Relaxed structures: Mn2Co3NiAu2N

Biaxial strain was applied to Mn2Co3NiAu2N in the (001) plane. Positive strain is tensile. Indices refer to the conventional cell of the ordered crystal (Fmm2). On the tetragonal axes of the simpler crystal in which Co and Ni aren't told apart, (001) is of the type {110}. The atoms and the rest of the lattice relaxed, so that the only stress is the imposed one.

Mn2Co3NiAu2N (Fmm2), spin-polarized, relaxed in r2SCAN:
{"group": "Fmm2", "cell": {"a": 7.391, "b": 7.782, "c": 7.704}, "sites": [["Au", "8b", 0.25, 0.25, 0.2495], ["Co", "4a", 0, 0, 0.2591], ["Co", "8d", 0.2327, 0, 0.4992], ["Mn", "8c", 0, 0.2462, 0.5001], ["N", "4a", 0, 0, 0.9984], ["Ni", "4a", 0, 0, 0.745]]}

Mn2Co3NiAu2N (Fmm2), -0.75% biaxial strain in the (001) plane, spin-polarized, relaxed in r2SCAN:
{"group": "Fmm2", "cell": {"a": 7.336, "b": 7.722, "c": 7.761}, "sites": [["Au", "8b", 0.25, 0.25, 0.2497], ["Co", "4a", 0, 0, 0.2573], ["Co", "8d", 0.2321, 0, 0.4996], ["Mn", "8c", 0, 0.2457, 0.5002], ["N", "4a", 0, 0, 0.9979], ["Ni", "4a", 0, 0, 0.7459]]}

Mn2Co3NiAu2N (Fmm2), -0.75% biaxial strain in the (001) plane, spin-polarized, relaxed in PBEsol:
{"group": "Fmm2", "cell": {"a": 7.323, "b": 7.415, "c": 7.62}, "sites": [["Au", "8b", 0.25, 0.25, 0.2501], ["Co", "4a", 0, 0, 0.2548], ["Co", "8c", 0, 0.2441, 0.4999], ["Mn", "8d", 0.2384, 0, 0.4993], ["N", "4a", 0, 0, 0.0024], ["Ni", "4a", 0, 0, 0.7441]]}

Mn2Co3NiAu2N (Fmm2), -1.5% biaxial strain in the (001) plane, spin-polarized, relaxed in r2SCAN:
{"group": "Fmm2", "cell": {"a": 7.28, "b": 7.663, "c": 7.816}, "sites": [["Au", "8b", 0.25, 0.25, 0.2499], ["Co", "4a", 0, 0, 0.2557], ["Co", "8d", 0.2316, 0, 0.5], ["Mn", "8c", 0, 0.2451, 0.5003], ["N", "4a", 0, 0, 0.9973], ["Ni", "4a", 0, 0, 0.7466]]}

Mn2Co3NiAu2N (Fmm2), -1.5% biaxial strain in the (001) plane, spin-polarized, relaxed in PBEsol:
{"group": "Fmm2", "cell": {"a": 7.267, "b": 7.359, "c": 7.679}, "sites": [["Au", "8b", 0.25, 0.25, 0.2498], ["Co", "4a", 0, 0, 0.7463], ["Co", "8c", 0, 0.2433, 0.5], ["Mn", "8d", 0.2373, 0, 0.5008], ["N", "4a", 0, 0, 0.9974], ["Ni", "4a", 0, 0, 0.2551]]}

Mn2Co3NiAu2N (Fmm2), -2.25% biaxial strain in the (001) plane, spin-polarized, relaxed in r2SCAN:
{"group": "Fmm2", "cell": {"a": 7.225, "b": 7.605, "c": 7.878}, "sites": [["Au", "8b", 0.25, 0.25, 0.2502], ["Co", "4a", 0, 0, 0.2542], ["Co", "8d", 0.2312, 0, 0.5005], ["Mn", "8c", 0, 0.2446, 0.5004], ["N", "4a", 0, 0, 0.9964], ["Ni", "4a", 0, 0, 0.7472]]}

Mn2Co3NiAu2N (Fmm2), -2.25% biaxial strain in the (001) plane, spin-polarized, relaxed in PBEsol:
{"group": "Fmm2", "cell": {"a": 7.212, "b": 7.303, "c": 7.738}, "sites": [["Au", "8b", 0.25, 0.25, 0.2497], ["Co", "4a", 0, 0, 0.7474], ["Co", "8c", 0, 0.2426, 0.4999], ["Mn", "8d", 0.2364, 0, 0.5008], ["N", "4a", 0, 0, 0.9973], ["Ni", "4a", 0, 0, 0.2545]]}

Mn2Co3NiAu2N (Fmm2), -2.25% biaxial strain in the (001) plane, other dimensions held, spin-polarized, relaxed in r2SCAN:
{"group": "Fmm2", "cell": {"a": 7.225, "b": 7.605, "c": 7.704}, "sites": [["Au", "8b", 0.25, 0.25, 0.2498], ["Co", "4a", 0, 0, 0.2567], ["Co", "8d", 0.232, 0, 0.4999], ["Mn", "8c", 0, 0.2449, 0.5002], ["N", "4a", 0, 0, 0.9979], ["Ni", "4a", 0, 0, 0.7454]]}

Mn2Co3NiAu2N (Fmm2), -2.25% biaxial strain in the (001) plane, other dimensions held, spin-polarized, relaxed in PBEsol:
{"group": "Fmm2", "cell": {"a": 7.212, "b": 7.303, "c": 7.562}, "sites": [["Au", "8b", 0.25, 0.25, 0.25], ["Co", "4a", 0, 0, 0.7446], ["Co", "8c", 0, 0.2427, 0.5001], ["Mn", "8d", 0.2371, 0, 0.5009], ["N", "4a", 0, 0, 0.9973], ["Ni", "4a", 0, 0, 0.256]]}
